Relaxed structures: CaMg2Pd9

In CaMg2Pd9, one Mg atom in 4 was replaced by Zn, In or Pb. All runs used one cell of 24 atoms, in which the atoms and the lattice relaxed.

Zn substituting for Mg in CaMg2Pd9 (P4/mmm), 1 in 4, relaxed in r2SCAN (VASP):
{"group": "I4mm", "cell": {"a": 5.655, "c": 23.663}, "sites": [["Ca", "2a", 0, 0, 0.0001], ["Ca", "2a", 0, 0, 0.501], ["Mg", "2a", 0, 0, 0.3307], ["Mg", "2a", 0, 0, 0.6696], ["Mg", "2a", 0, 0, 0.8289], ["Pd", "4b", 0, 0.5, 0.0005], ["Pd", "4b", 0, 0.5, 0.1696], ["Pd", "4b", 0, 0.5, 0.33], ["Pd", "8c", 0.2472, 0.2472, 0.2488], ["Pd", "8c", 0.2475, 0.2475, 0.0909], ["Pd", "8c", 0.25, 0.25, 0.4103], ["Zn", "2a", 0, 0, 0.1696]]}

Zn substituting for Mg in CaMg2Pd9 (P4/mmm), 1 in 4, relaxed in PBEsol (VASP):
{"group": "I4mm", "cell": {"a": 5.597, "c": 23.527}, "sites": [["Ca", "2a", 0, 0, 0], ["Ca", "2a", 0, 0, 0.5011], ["Mg", "2a", 0, 0, 0.3309], ["Mg", "2a", 0, 0, 0.6693], ["Mg", "2a", 0, 0, 0.8291], ["Pd", "4b", 0, 0.5, 0.0006], ["Pd", "4b", 0, 0.5, 0.1692], ["Pd", "4b", 0, 0.5, 0.3304], ["Pd", "8c", 0.247, 0.247, 0.2487], ["Pd", "8c", 0.2472, 0.2472, 0.0902], ["Pd", "8c", 0.25, 0.25, 0.911], ["Zn", "2a", 0, 0, 0.1694]]}

In substituting for Mg in CaMg2Pd9 (P4/mmm), 1 in 4, relaxed in r2SCAN (VASP):
{"group": "I4mm", "cell": {"a": 5.673, "c": 23.897}, "sites": [["Ca", "2a", 0, 0, 0.4991], ["Ca", "2a", 0, 0, 0.9997], ["In", "2a", 0, 0, 0.1698], ["Mg", "2a", 0, 0, 0.3311], ["Mg", "2a", 0, 0, 0.6699], ["Mg", "2a", 0, 0, 0.8307], ["Pd", "4b", 0, 0.5, 0.1691], ["Pd", "4b", 0, 0.5, 0.3314], ["Pd", "4b", 0, 0.5, 0.4994], ["Pd", "8c", 0.2488, 0.2488, 0.5885], ["Pd", "8c", 0.2493, 0.2493, 0.7511], ["Pd", "8c", 0.2498, 0.2498, 0.9104]]}

In substituting for Mg in CaMg2Pd9 (P4/mmm), 1 in 4, relaxed in PBEsol (VASP):
{"group": "I4mm", "cell": {"a": 5.615, "c": 23.737}, "sites": [["Ca", "2a", 0, 0, 0.4992], ["Ca", "2a", 0, 0, 0.9997], ["In", "2a", 0, 0, 0.1696], ["Mg", "2a", 0, 0, 0.3313], ["Mg", "2a", 0, 0, 0.6695], ["Mg", "2a", 0, 0, 0.8309], ["Pd", "4b", 0, 0.5, 0.1688], ["Pd", "4b", 0, 0.5, 0.3317], ["Pd", "4b", 0, 0.5, 0.4995], ["Pd", "8c", 0.2491, 0.2491, 0.5879], ["Pd", "8c", 0.2495, 0.2495, 0.751], ["Pd", "8c", 0.2498, 0.2498, 0.911]]}

Pb substituting for Mg in CaMg2Pd9 (P4/mmm), 1 in 4, relaxed in r2SCAN (VASP):
{"group": "I4mm", "cell": {"a": 5.703, "c": 23.873}, "sites": [["Ca", "2a", 0, 0, 0.498], ["Ca", "2a", 0, 0, 0.9995], ["Mg", "2a", 0, 0, 0.3318], ["Mg", "2a", 0, 0, 0.6699], ["Mg", "2a", 0, 0, 0.8312], ["Pb", "2a", 0, 0, 0.1696], ["Pd", "4b", 0, 0.5, 0.1691], ["Pd", "4b", 0, 0.5, 0.332], ["Pd", "4b", 0, 0.5, 0.4989], ["Pd", "8c", 0.2463, 0.2463, 0.5874], ["Pd", "8c", 0.2475, 0.2475, 0.7522], ["Pd", "8c", 0.2493, 0.2493, 0.9103]]}

Pb substituting for Mg in CaMg2Pd9 (P4/mmm), 1 in 4, relaxed in PBEsol (VASP):
{"group": "I4mm", "cell": {"a": 5.645, "c": 23.706}, "sites": [["Ca", "2a", 0, 0, 0.4982], ["Ca", "2a", 0, 0, 0.9995], ["Mg", "2a", 0, 0, 0.3319], ["Mg", "2a", 0, 0, 0.6695], ["Mg", "2a", 0, 0, 0.8315], ["Pb", "2a", 0, 0, 0.1695], ["Pd", "4b", 0, 0.5, 0.1688], ["Pd", "4b", 0, 0.5, 0.3322], ["Pd", "4b", 0, 0.5, 0.499], ["Pd", "8c", 0.2469, 0.2469, 0.5869], ["Pd", "8c", 0.2477, 0.2477, 0.752], ["Pd", "8c", 0.2493, 0.2493, 0.911]]}
